Relaxed structures: KNaHgTe2

One point defect at a time was put into KNaHgTe2: K vacancy; Hg-on-Te antisite; Te-on-Hg antisite. The perfect cell has 25 atoms. Its lattice was held, and the atoms relaxed.

KNaHgTe2 (I-4m2), relaxed in r2SCAN:
{"group": "I-4m2", "cell": {"a": 4.692, "c": 15.291}, "sites": [["Hg", "2d", 0, 0.5, 0.75], ["K", "2a", 0, 0, 0], ["Na", "2c", 0, 0.5, 0.25], ["Te", "4e", 0, 0, 0.3692]]}

KNaHgTe2 (I-4m2), relaxed in r2SCAN+D4:
{"group": "I-4m2", "cell": {"a": 4.663, "c": 15.194}, "sites": [["Hg", "2d", 0, 0.5, 0.75], ["K", "2a", 0, 0, 0], ["Na", "2c", 0, 0.5, 0.25], ["Te", "4e", 0, 0, 0.3704]]}

A neutral K vacancy in KNaHgTe2 (I-4m2), 25-atom cell, relaxed in r2SCAN:
{"group": "I-4", "cell": {"a": 10.491, "c": 15.291}, "sites": [["Hg", "2d", 0, 0.5, 0.75], ["Hg", "8g", 0.099, 0.7978, 0.2538], ["K", "8g", 0.1099, 0.3034, 0.0002], ["Na", "2c", 0, 0.5, 0.25], ["Na", "8g", 0.0967, 0.8018, 0.7436], ["Te", "4e", 0, 0, 0.1345], ["Te", "8g", 0.1047, 0.3047, 0.37], ["Te", "8g", 0.1056, 0.3055, 0.6308]]}

A neutral K vacancy in KNaHgTe2 (I-4m2), 25-atom cell, relaxed in PBEsol:
{"group": "I-4", "cell": {"a": 10.41, "c": 14.862}, "sites": [["Hg", "2c", 0, 0.5, 0.25], ["Hg", "8g", 0.0994, 0.7974, 0.7536], ["K", "8g", 0.1071, 0.302, 0.5002], ["Na", "2d", 0, 0.5, 0.75], ["Na", "8g", 0.0968, 0.8019, 0.2432], ["Te", "4e", 0, 0, 0.3689], ["Te", "8g", 0.1042, 0.3045, 0.8739], ["Te", "8g", 0.1058, 0.3054, 0.1272]]}

A neutral K vacancy in KNaHgTe2 (I-4m2), 25-atom cell, relaxed in r2SCAN+D4:
{"group": "I-4", "cell": {"a": 10.427, "c": 15.194}, "sites": [["Hg", "2c", 0, 0.5, 0.25], ["Hg", "8g", 0.099, 0.7979, 0.754], ["K", "8g", 0.1091, 0.303, 0.5002], ["Na", "2d", 0, 0.5, 0.75], ["Na", "8g", 0.097, 0.8016, 0.2441], ["Te", "4e", 0, 0, 0.367], ["Te", "8g", 0.1046, 0.3044, 0.8712], ["Te", "8g", 0.105, 0.3051, 0.1295]]}

A neutral Hg-on-Te antisite in KNaHgTe2 (I-4m2), 25-atom cell, relaxed in r2SCAN:
25
Lattice="9.3834 -4.6917 0 4.6917 9.3834 0 -2.3458 7.0375 7.6453" pbc="T T T"
K 4.692 4.692 0.044
K 4.586 0.064 0.071
K 4.798 9.32 0.071
K 9.563 0.111 0.23
K 9.203 4.58 0.23
Te 7.038 -2.346 1.172
Te 6.921 2.215 2.001
Te 2.484 2.364 1.95
Te 6.899 7.019 1.95
Te 2.462 7.168 2.001
Hg 9.383 2.346 3.49
Na 7.077 -0.331 3.569
Na 2.306 9.714 3.569
Na 6.712 4.606 3.716
Na 2.672 4.777 3.716
Na 7.038 9.383 3.819
Hg 8.834 6.875 3.955
Hg 5.241 11.892 3.955
Hg 4.782 2.356 4.382
Hg 4.602 7.027 4.382
Te 9.236 4.528 5.475
Te 0.148 4.855 5.475
Te 9.498 9.021 5.611
Te 4.577 9.746 5.611
Hg 4.692 4.692 6.003

A neutral Hg-on-Te antisite in KNaHgTe2 (I-4m2), 25-atom cell, relaxed in PBEsol:
25
Lattice="9.3113 -4.6557 0 4.6557 9.3113 0 -2.3278 6.9835 7.4311" pbc="T T T"
K 4.576 0.063 0.031
K 4.656 4.656 0.036
K 4.735 9.249 0.031
K 9.464 0.1 0.219
K 9.158 4.555 0.219
Te 6.983 -2.328 1.251
Te 6.866 2.218 1.922
Te 2.509 2.326 1.862
Te 6.802 6.986 1.862
Te 2.445 7.093 1.922
Na 7.008 -0.281 3.525
Hg 9.311 2.328 3.459
Na 2.303 9.592 3.525
Na 6.683 4.601 3.629
Na 2.628 4.71 3.629
Hg 8.894 6.862 3.725
Na 6.983 9.311 3.744
Hg 5.073 11.76 3.725
Hg 4.725 2.319 4.209
Hg 4.587 6.993 4.209
Te 9.172 4.542 5.359
Te 0.139 4.77 5.359
Te 9.408 8.961 5.509
Te 4.559 9.662 5.509
Hg 4.656 4.656 5.843

A neutral Hg-on-Te antisite in KNaHgTe2 (I-4m2), 25-atom cell, relaxed in r2SCAN+D4:
25
Lattice="9.3262 -4.6631 0 4.6631 9.3262 0 -2.3315 6.9946 7.597" pbc="T T T"
K 4.564 0.071 0.05
K 4.663 4.663 0.047
K 4.762 9.256 0.05
K 9.494 0.111 0.217
K 9.158 4.552 0.217
Te 6.995 -2.332 1.204
Te 2.475 2.344 1.92
Te 6.851 6.982 1.92
Te 6.87 2.207 1.983
Te 2.456 7.119 1.983
Hg 9.326 2.332 3.479
Na 7.032 -0.317 3.566
Na 2.294 9.643 3.566
Na 6.67 4.59 3.699
Na 2.656 4.736 3.699
Na 6.995 9.326 3.8
Hg 8.817 6.84 3.892
Hg 5.172 11.812 3.892
Hg 4.746 2.338 4.351
Hg 4.58 6.988 4.351
Te 9.177 4.511 5.457
Te 0.15 4.815 5.457
Te 9.437 8.965 5.596
Te 4.552 9.687 5.596
Hg 4.663 4.663 5.979

A neutral Te-on-Hg antisite in KNaHgTe2 (I-4m2), 25-atom cell, relaxed in r2SCAN:
25
Lattice="9.3834 -4.6917 0 4.6917 9.3834 0 -2.3458 7.0375 7.6453" pbc="T T T"
K 4.485 0.02 0.036
K 9.239 0.114 0.092
K 9.395 4.799 0.055
Te 1.852 2.352 1.555
Te 11.649 7.044 1.877
Te 6.924 7.07 1.906
Te 2.367 7.057 1.957
Te 6.264 2.287 2.177
Hg 9.348 6.878 3.503
Na 2.635 4.409 3.613
Na 7.221 9.634 3.668
Hg 4.789 11.747 3.701
Na 6.959 4.727 3.813
Hg 4.746 7.252 3.777
Na 2.457 9.494 3.799
Na 7.09 -0.1 3.85
Hg 0.57 6.955 4.135
Te 4.981 2.267 4.725
Te 9.376 4.638 5.502
Te 0.111 4.611 5.592
Te 9.382 8.794 5.685
Te 4.795 9.56 5.68
Te 4.663 5.227 5.755
K 2.25 11.59 7.628
K 2.363 16.352 7.62

A neutral Te-on-Hg antisite in KNaHgTe2 (I-4m2), 25-atom cell, relaxed in PBEsol:
25
Lattice="9.3113 -4.6557 0 4.6557 9.3113 0 -2.3278 6.9835 7.4311" pbc="T T T"
K 4.445 0.016 0.017
K 9.158 0.142 0.122
K 9.322 4.699 0.102
Te 1.814 2.327 1.467
Te 6.863 7.037 1.827
Te 11.582 6.972 1.81
Te 6.293 2.276 1.919
Te 2.37 7 1.881
Hg 9.273 6.846 3.425
Na 2.602 4.368 3.522
Na 6.926 4.662 3.647
Na 7.151 9.571 3.583
Hg 4.725 11.66 3.63
Na 7.046 -0.053 3.71
Hg 4.709 7.166 3.705
Na 2.44 9.407 3.738
Hg 0.506 6.915 3.995
Te 4.981 2.269 4.513
Te 9.276 4.62 5.399
Te 0.101 4.588 5.491
Te 9.313 8.769 5.575
Te 4.759 9.455 5.616
Te 4.654 5.123 5.657
K 2.249 11.537 7.391
K 11.622 11.562 7.392

A neutral Te-on-Hg antisite in KNaHgTe2 (I-4m2), 25-atom cell, relaxed in r2SCAN+D4:
25
Lattice="9.3262 -4.6631 0 4.6631 9.3262 0 -2.3315 6.9946 7.597" pbc="T T T"
K 4.459 0.031 0.023
K 9.175 0.126 0.119
K 9.337 4.75 0.061
Te 1.861 2.339 1.541
Te 2.341 7.018 1.93
Te 6.875 7.031 1.873
Te 11.589 6.99 1.854
Te 6.273 2.271 2.128
Hg 9.289 6.833 3.477
Na 2.615 4.39 3.597
Na 7.178 9.571 3.649
Hg 4.762 11.674 3.682
Na 7.047 -0.107 3.824
Na 6.914 4.703 3.78
Hg 4.711 7.202 3.752
Na 2.439 9.431 3.791
Hg 0.521 6.917 4.086
Te 4.968 2.251 4.679
Te 9.306 4.618 5.482
Te 0.106 4.585 5.572
Te 4.636 5.189 5.736
Te 9.322 8.74 5.663
Te 4.767 9.494 5.67
K 2.253 11.532 7.586
K 2.339 16.256 7.571
